Crystal record: SrCr2Sn3 (P21212)

The starting structure is that of NaSn5 (P-421m), with the Sn on one of its sites replaced by Cr, and Na replaced by Sr.

VASP relaxed the atoms and the lattice in PBE, with PBE PAW potentials (Cr_pv, Sr_sv, Sn_d), a 520 eV cutoff, Gaussian smearing of 0.1 eV and 4×4×3 k-points along the computed cell's own vectors. The spins are collinear and spin–orbit coupling is left out, so no moment has an orbital part. An atom's moment is the part within a sphere round it, so the atoms' moments needn't add up to the cell's. In a test, such moments on V to Ni lay typically 0.2 to 0.4 μB from measured ordered moments. In a test, a search of spin orders like the one below ended with antiparallel spins for three in four known antiferromagnets, and with parallel ones for seven in eight ferromagnets.

Computing times, on virtual CPUs of a shared Intel Xeon server
Method | k-points | Work | Runs | Total CPU time
PBE (VASP) | 4×4×3 | 1 cell of 12 atoms, relaxed | 22 | 8.1 h
A total includes any relaxation, mostly from another method's geometry, and further runs for band edges, spin states, other properties or references, whose cells and meshes can differ.

The relaxed crystal lies within 0.1 Å of the higher symmetry P-421m. In a test of crystals so near a higher symmetry, about one in twenty had stopped over 1 meV per atom short of its minimum. The PBE formation energy is against the pure elements, each relaxed by the same method, and has no fitted corrections. In a test on known compounds, such values lay typically 0.05 eV per atom from measured enthalpies, and over 0.18 in one case of ten.

The crystal is orthorhombic (P21212). Its 12-atom cell in fractional coordinates:
a, b, c = 6.003, 5.999, 8.325 Å; α, β, γ = 90°, 90°, 90°
Cr 0.3733 0.8749 0.2162
Cr 0.8733 0.6251 0.7838
Cr 0.1267 0.3749 0.7838
Cr 0.6267 0.1251 0.2162
Sr 0.5 0 0.8334
Sr 0 0.5 0.1666
Sn 0.2169 0.71 0.5397
Sn 0.7169 0.79 0.4603
Sn 0.2831 0.21 0.4603
Sn 0.7831 0.29 0.5397
Sn 0.5 0.5 0.0021
Sn 0 0 0.9979

Spin moments in μB, in the same order of atoms:
PBE: 2.88 2.88 −2.88 −2.88 0.00 0.00 −0.03 −0.03 0.03 0.03 0.00 0.00

Property | Method and value
Net spin moment of the 12-atom cell | PBE gives 0.00 μB
Formation energy | PBE gives 0.193 eV/atom
Volume | PBE gives 24.98 Å³ per atom

In PBE the state given has antiparallel spins that cancel, and no gap or one of under 0.1 eV. Its spins started with sizes of 3 μB on Cr. The crystal was first relaxed from a start with parallel spins, and two other patterns of signs were then tried at that geometry. The lower lay 117 meV per atom of Cr below the first state, so it was relaxed in its turn and is the one given. The first had no atom with a moment of 0.1 μB or more, with a net moment of 0.00 μB for this cell. An order that wasn't tried may lie lower. The relaxation kept the symmetry of the atoms and their starting spins. Any distortions of under 0.02 Å were then averaged out. The crystal started in the space group P-421m and ended in P21212. That change may belong to this one state at 0 K, and need not be seen in a sample.

As the formation energy is positive, the crystal is unstable against its elements in this method.